Relaxed structures: PdTl2F5

One point defect at a time was put into PdTl2F5: Pd vacancy; Pd interstitial. The perfect cell has 32 atoms. Its lattice was held, and the atoms relaxed.

PdTl2F5 (P4/mmm), relaxed in vdW-DF (SIESTA):
{"group": "P4/mmm", "cell": {"a": 6.194, "c": 4.36}, "sites": [["F", "1b", 0, 0, 0.5], ["F", "4j", 0.2298, 0.2298, 0], ["Pd", "1a", 0, 0, 0], ["Tl", "2e", 0, 0.5, 0.5]]}

A neutral Pd interstitial in PdTl2F5 (P4/mmm), 32-atom cell, relaxed in r2SCAN (VASP):
{"group": "I4/mmm", "cell": {"a": 11.959, "c": 8.457}, "sites": [["F", "8f", 0.25, 0.25, 0.25], ["F", "8h", 0.1245, 0.1245, 0], ["F", "8h", 0.1313, 0.1313, 0.5], ["F", "16l", 0.1332, 0.3653, 0], ["Pd", "2a", 0, 0, 0], ["Pd", "8h", 0.2476, 0.2476, 0], ["Tl", "16n", 0, 0.2504, 0.269]]}

A neutral Pd interstitial in PdTl2F5 (P4/mmm), 32-atom cell, relaxed in PBEsol (Quantum ESPRESSO):
{"group": "I4/mmm", "cell": {"a": 11.927, "c": 8.44}, "sites": [["F", "8f", 0.25, 0.25, 0.25], ["F", "8h", 0.1247, 0.1247, 0.5], ["F", "8h", 0.1311, 0.1311, 0], ["F", "16l", 0.133, 0.3662, 0.5], ["Pd", "2b", 0, 0, 0.5], ["Pd", "8h", 0.2478, 0.2478, 0.5], ["Tl", "16n", 0, 0.2501, 0.2304]]}

A neutral Pd interstitial in PdTl2F5 (P4/mmm), 32-atom cell, relaxed in vdW-DF (SIESTA):
{"group": "I4/mmm", "cell": {"a": 12.388, "c": 8.72}, "sites": [["F", "8f", 0.25, 0.25, 0.25], ["F", "8h", 0.1244, 0.1244, 0], ["F", "8h", 0.1337, 0.1337, 0.5], ["F", "16l", 0.1326, 0.363, 0], ["Pd", "2a", 0, 0, 0], ["Pd", "8h", 0.2469, 0.2469, 0], ["Tl", "16n", 0, 0.2542, 0.2665]]}
